Mo2ZrS3Te3 (P3m1)

Mo2ZrS3Te3 was built from Hf2ZrS3Te3 (P3m1; itself made from HfS2 by substitution) by replacing Hf by Mo.

r2SCAN+rVV10: meta-GGA DFT (VASP), gave the structure
rev-vdW-DF2: plane-wave DFT (VASP), relaxed for itself

Computing times, on virtual CPUs of a shared AMD EPYC server
Method | k-points | One run
r2SCAN+rVV10 (VASP) | 9×9×2 | 3.1 min on 2 CPUs
rev-vdW-DF2 (VASP) | 9×9×2 | 3.2 min on 1 CPU
SCAN (VASP) | 9×9×2 | 21 min on 1 CPU
One run is the wall time to compute the 9-atom cell from scratch, at fixed geometry with those k-points, plus any analysis of its bands, orbitals and charges, which differs between methods.

A machine-learned potential finds that this structure, once disturbed, distorts and gains at least 95 meV per atom. The formation energy's elemental references include the S8 molecule. The density of states is a broadened average over interpolated bands, and can be 20% or more from the value at the Fermi level itself.

The crystal is trigonal (P3m1). Its primitive cell in extended XYZ format, in Å:
9
Lattice="3.5257 0 0 -1.7628 3.0533 0 0 0 19.3126" pbc="T T T"
S 1.763 1.018 4.938
S 0 2.036 2.106
S 0 2.036 7.732
Zr 0 0 0.651
Te 1.763 1.018 10.7
Te 1.763 1.018 17.911
Te 0 2.036 14.354
Mo 0 0 6.331
Mo 0 0 12.528

Method | Formation energy (eV/atom) | Volume per atom (Å³) | Density of states at E_F (states/eV per atom)
r2SCAN+rVV10 | −0.686 | 23.10 | 0.34
rev-vdW-DF2 | −0.638 | 22.62 | 0.39

It has no band gap in r2SCAN+rVV10, and the states at the Fermi level are mainly Mo d. With 13×13×3 k-points in place of 9×9×2, r2SCAN+rVV10 gives a density of states at E_F of 0.40 states/eV per atom.